In4Bi2SeS (I-4m2)

In4Bi2SeS was built from In2BiSe (I41/amd) by replacing 50% of the Se by S in an ordered pattern.

We optimised the atoms and lattice with plane-wave r2SCAN in our DFT code, keeping the symmetry. For comparison we relaxed it with the hybrid HSE06 (our DFT code), PBEsol (GPAW) and the machine-learned potential SevenNet-0.

Computing times, on virtual CPUs of a shared AMD EPYC server
Method | k-points | One run
r2SCAN (our DFT code) | 7×7×7 | 1.7 min on 1 CPU
r2SCAN (VASP) | 7×7×7 | not given
PBEsol (GPAW) | 7×7×7 | not given
OFR2 (VASP) | 7×7×7 | not given
r2SCAN+D3(BJ) (our DFT code) | 7×7×7 | 50 s on 1 CPU
HSE06 (our DFT code) | 6×6×6 | 66 s on 8 CPUs
SevenNet-0 | n/a | under 1 s on 1 CPU
One run is the wall time to compute the 8-atom cell from scratch, at fixed geometry with those k-points, plus any analysis of its bands, orbitals and charges, which differs between methods.

The formation energy's elemental references include the S8 molecule. HSE06 tends to make a metal's bands too wide and its moments too large, so a GGA is often nearer to measurement. The density of states is a broadened average over interpolated bands, and can be 20% or more from the value at the Fermi level itself.

data_In4Bi2SeS
_symmetry_space_group_name_H-M 'I-4m2'
_symmetry_Int_Tables_number 119
_cell_length_a 6.075
_cell_length_b 6.075
_cell_length_c 11.834
_cell_angle_alpha 90
_cell_angle_beta 90
_cell_angle_gamma 90
loop_
_atom_site_label
_atom_site_fract_x
_atom_site_fract_y
_atom_site_fract_z
Se1 0 0 0
S1 0 0.5 0.25
In1 0 0 0.2382
In2 0 0.5 0.0201
Bi1 0.5 0 0.25
Bi2 0 0 0.5

Method | Formation energy (eV/atom) | Volume per atom (Å³) | Density of states at E_F (states/eV per atom)
r2SCAN | −0.290 | 27.30 | 0.28
HSE06 | −0.221 | 27.13 | 0.28
PBEsol | −0.208 | 26.41 | 0.31
SevenNet-0 | −0.199 | 27.99 | n/a

It has no band gap in r2SCAN. It has none in HSE06 either.

At 0 K, SevenNet-0 finds it unstable, with imaginary vibration at the zone centre (down to 81i cm⁻¹).